Relaxed structures: CdZn3Te4

One point defect at a time was put into CdZn3Te4: Zn vacancy (site 2 of 3); Cd interstitial. The perfect cell has 32 atoms. Its lattice was held, and the atoms relaxed.

CdZn3Te4 (P3m1), relaxed in PBEsol+D3(BJ) (SIESTA):
{"group": "P3m1", "cell": {"a": 4.338, "c": 14.298}, "sites": [["Cd", "1a", 0, 0, 0.7457], ["Te", "1a", 0, 0, 0.0663], ["Te", "1a", 0, 0, 0.5522], ["Te", "1c", "2/3", "1/3", 0.3096], ["Te", "1c", "2/3", "1/3", 0.8241], ["Zn", "1a", 0, 0, 0.2505], ["Zn", "1c", "2/3", "1/3", 0.0076], ["Zn", "1c", "2/3", "1/3", 0.4939]]}

A neutral Zn vacancy (site 2 of 3) in CdZn3Te4 (P3m1), 32-atom cell, spin-polarized, relaxed in PBEsol (VASP):
{"group": "P3m1", "cell": {"a": 8.697, "c": 14.39}, "sites": [["Cd", "1c", "2/3", "1/3", 0.2576], ["Cd", "3d", 0.1677, 0.3354, 0.2617], ["Te", "1a", 0, 0, 0.1766], ["Te", "1a", 0, 0, 0.6751], ["Te", "1c", "2/3", "1/3", 0.4505], ["Te", "1c", "2/3", "1/3", 0.9312], ["Te", "3d", 0.0009, 0.5005, 0.1751], ["Te", "3d", 0.0024, 0.5012, 0.6894], ["Te", "3d", 0.1591, 0.3182, 0.4523], ["Te", "3d", 0.1662, 0.3324, 0.9326], ["Zn", "1a", 0, 0, 0.9937], ["Zn", "1c", "2/3", "1/3", 0.7454], ["Zn", "3d", 0.0099, 0.505, 0.5041], ["Zn", "3d", 0.1601, 0.3201, 0.7476], ["Zn", "3d", 0.5002, 0.0003, 0.9915]]}

A neutral Zn vacancy (site 2 of 3) in CdZn3Te4 (P3m1), 32-atom cell, spin-polarized, relaxed in PBEsol+D3(BJ) (SIESTA):
{"group": "P3m1", "cell": {"a": 8.676, "c": 14.298}, "sites": [["Cd", "1a", 0, 0, 0.2599], ["Cd", "3d", 0.5006, 0.0011, 0.2638], ["Te", "1a", 0, 0, 0.4527], ["Te", "1a", 0, 0, 0.9307], ["Te", "1b", "1/3", "2/3", 0.1777], ["Te", "1b", "1/3", "2/3", 0.6699], ["Te", "3d", 0.0013, 0.5006, 0.9322], ["Te", "3d", 0.0283, 0.5141, 0.455], ["Te", "3d", 0.3346, 0.1673, 0.1772], ["Te", "3d", 0.337, 0.1685, 0.6884], ["Zn", "1a", 0, 0, 0.7431], ["Zn", "1b", "1/3", "2/3", 0.9941], ["Zn", "3d", 0.0146, 0.5073, 0.7461], ["Zn", "3d", 0.3328, 0.1664, 0.9921], ["Zn", "3d", 0.3487, 0.1744, 0.5002]]}

A neutral Cd interstitial in CdZn3Te4 (P3m1), 32-atom cell, relaxed in PBEsol (VASP):
{"group": "P3m1", "cell": {"a": 8.697, "c": 14.39}, "sites": [["Cd", "1a", 0, 0, 0.3449], ["Cd", "1b", "1/3", "2/3", 0.2541], ["Cd", "3d", 0.3406, 0.1703, 0.2519], ["Te", "1b", "1/3", "2/3", 0.4476], ["Te", "1b", "1/3", "2/3", 0.9278], ["Te", "1c", "2/3", "1/3", 0.1685], ["Te", "1c", "2/3", "1/3", 0.7069], ["Te", "3d", 0.1661, 0.3322, 0.6886], ["Te", "3d", 0.1682, 0.3363, 0.1718], ["Te", "3d", 0.3298, 0.1649, 0.9343], ["Te", "3d", 0.3516, 0.1758, 0.4525], ["Zn", "1b", "1/3", "2/3", 0.7457], ["Zn", "1c", "2/3", "1/3", 0.5294], ["Zn", "1c", "2/3", "1/3", 0.985], ["Zn", "3d", 0.1654, 0.3309, 0.505], ["Zn", "3d", 0.169, 0.338, 0.9907], ["Zn", "3d", 0.327, 0.1635, 0.7522]]}

A neutral Cd interstitial in CdZn3Te4 (P3m1), 32-atom cell, relaxed in PBEsol+D3(BJ) (SIESTA):
{"group": "P3m1", "cell": {"a": 8.676, "c": 14.298}, "sites": [["Cd", "1a", 0, 0, 0.3447], ["Cd", "1b", "1/3", "2/3", 0.2576], ["Cd", "3d", 0.3434, 0.1717, 0.2522], ["Te", "1b", "1/3", "2/3", 0.45], ["Te", "1b", "1/3", "2/3", 0.926], ["Te", "1c", "2/3", "1/3", 0.1664], ["Te", "1c", "2/3", "1/3", 0.715], ["Te", "3d", 0.166, 0.3319, 0.6854], ["Te", "3d", 0.1686, 0.3373, 0.1745], ["Te", "3d", 0.3271, 0.1636, 0.9355], ["Te", "3d", 0.358, 0.179, 0.452], ["Zn", "1b", "1/3", "2/3", 0.7422], ["Zn", "1c", "2/3", "1/3", 0.5374], ["Zn", "1c", "2/3", "1/3", 0.9813], ["Zn", "3d", 0.1625, 0.3249, 0.4996], ["Zn", "3d", 0.1703, 0.3405, 0.9924], ["Zn", "3d", 0.3215, 0.1608, 0.7519]]}
